Relaxed structures: GeSSe

A second layer was laid on a sheet of GeSSe, in different stackings. The atoms and the in-plane lattice relaxed, and the threefold axis kept the layers from sliding.

A sheet of GeSSe, relaxed in PBE+D3(BJ) (VASP):
3
Lattice="1.7532 -3.0367 0 1.7532 3.0367 0 0 0 15.8995" pbc="T T F"
S 0 0 6.495
Ge 1.753 1.012 7.875
Se 1.753 -1.012 9.405

A sheet of GeSSe, two layers, parallel, S over Se, relaxed in PBE+D3(BJ) (VASP):
6
Lattice="1.7506 -3.0321 0 1.7506 3.0321 0 0 0 22.5145" pbc="T T F"
S 0 0 6.518
Ge 1.751 1.011 7.9
Se 1.751 -1.011 9.439
S 1.751 -1.011 13.081
Ge 0 0 14.464
Se 1.751 1.011 15.993

A sheet of GeSSe, two layers, turned 180°, S over Ge, relaxed in PBE+D3(BJ) (VASP):
6
Lattice="1.752 -3.0345 0 1.752 3.0345 0 0 0 21.8145" pbc="T T F"
S 0 0 6.533
Ge 1.752 1.012 7.911
Se 1.752 -1.012 9.459
S 1.752 1.012 12.365
Ge 0 0 13.746
Se 1.752 -1.012 15.28

A sheet of GeSSe, two layers, turned 180°, S over S, relaxed in PBE+D3(BJ) (VASP):
6
Lattice="1.75 -3.0311 0 1.75 3.0311 0 0 0 21.8145" pbc="T T F"
S 0 0 6.499
Ge 1.75 1.01 7.879
Se 1.75 -1.01 9.424
S 0 0 12.394
Ge 1.75 -1.01 13.778
Se 1.75 1.01 15.32

A sheet of GeSSe, two layers, turned 180°, S over Se, relaxed in PBE+D3(BJ) (VASP):
6
Lattice="1.7468 -3.0256 0 1.7468 3.0256 0 0 0 22.5145" pbc="T T F"
S 0 0 6.505
Ge 1.747 1.009 7.885
Se 1.747 -1.009 9.441
S 1.747 -1.009 13.086
Ge 1.747 1.009 14.466
Se 0 0 16.012
